Relaxed structures: MoPt3

Films of MoPt3 with (110) faces were cut to different thicknesses. Each has the bulk's composition, and bare surfaces. Indices refer to the conventional cell of the ordered crystal (Pmmm). On the cubic axes of the simpler crystal in which Mo and Pt aren't told apart, (110) is of the type {111}. The in-plane lattice was held at the bulk's, and all atoms relaxed.

The (110) surface of MoPt3 (Pmmm), 4.5 Å film, relaxed in r2SCAN:
8
Lattice="5.5242 0 0 0 4.8406 0 0 0 15.2582" pbc="T T F"
Pt 1.347 0.9 6.497
Pt 4.177 0.9 6.497
Pt 2.762 3.308 6.487
Mo 0 3.247 6.655
Mo 0 1.681 8.603
Pt 2.762 1.62 8.771
Pt 1.347 4.029 8.761
Pt 4.177 4.029 8.761

The (110) surface of MoPt3 (Pmmm), 4.5 Å film, relaxed in PBEsol:
8
Lattice="5.4966 0 0 0 4.8128 0 0 0 15.2582" pbc="T T F"
Pt 1.344 0.886 6.511
Pt 4.153 0.886 6.511
Pt 2.748 3.278 6.495
Mo 0 3.232 6.648
Mo 0 1.668 8.61
Pt 1.344 4.014 8.747
Pt 4.153 4.014 8.747
Pt 2.748 1.623 8.763

The (110) surface of MoPt3 (Pmmm), 6.8 Å film, relaxed in r2SCAN:
12
Lattice="5.5242 0 0 0 4.8406 0 0 0 17.5165" pbc="T T F"
Pt 1.344 0.978 6.5
Pt 4.18 0.978 6.5
Pt 2.762 3.369 6.458
Mo 0 3.352 6.604
Mo 0 1.672 8.758
Pt 2.762 1.672 8.758
Pt 1.341 4.092 8.758
Pt 4.183 4.092 8.758
Mo 0 4.833 10.912
Pt 1.344 2.366 11.016
Pt 4.18 2.366 11.016
Pt 2.762 4.816 11.059

The (110) surface of MoPt3 (Pmmm), 6.8 Å film, relaxed in PBEsol:
12
Lattice="5.4966 0 0 0 4.8128 0 0 0 17.5165" pbc="T T F"
Pt 1.339 0.956 6.519
Pt 4.158 0.956 6.519
Pt 2.748 3.334 6.477
Mo 0 3.326 6.605
Mo 0 1.663 8.758
Pt 2.748 1.663 8.758
Pt 1.334 4.069 8.758
Pt 4.163 4.069 8.758
Mo 0 4.812 10.911
Pt 1.339 2.37 10.997
Pt 4.158 2.37 10.997
Pt 2.748 4.804 11.039

The (110) surface of MoPt3 (Pmmm), 9.0 Å film, relaxed in r2SCAN:
16
Lattice="5.5242 0 0 0 4.8406 0 0 0 19.7747" pbc="T T F"
Pt 1.364 0.919 6.496
Pt 4.16 0.919 6.496
Pt 2.762 3.308 6.459
Mo 0 3.295 6.592
Mo 0 1.757 8.621
Pt 2.762 1.693 8.775
Pt 1.335 4.125 8.765
Pt 4.189 4.125 8.765
Pt 2.762 0.067 11
Pt 1.335 2.475 11.009
Pt 4.189 2.475 11.009
Mo 0 0.003 11.154
Mo 0 3.306 13.183
Pt 1.364 0.841 13.278
Pt 4.16 0.841 13.278
Pt 2.762 3.293 13.316

The (110) surface of MoPt3 (Pmmm), 9.0 Å film, relaxed in PBEsol:
16
Lattice="5.4966 0 0 0 4.8128 0 0 0 19.7747" pbc="T T F"
Pt 1.359 0.893 6.529
Pt 4.137 0.893 6.529
Pt 2.748 3.271 6.482
Mo 0 3.264 6.603
Mo 0 1.725 8.65
Pt 2.748 1.679 8.782
Pt 1.33 4.091 8.771
Pt 4.167 4.091 8.771
Pt 2.748 0.071 10.993
Pt 1.33 2.472 11.004
Pt 4.167 2.472 11.004
Mo 0 0.025 11.124
Pt 1.359 0.857 13.246
Pt 4.137 0.857 13.246
Mo 0 3.299 13.172
Pt 2.748 3.292 13.293
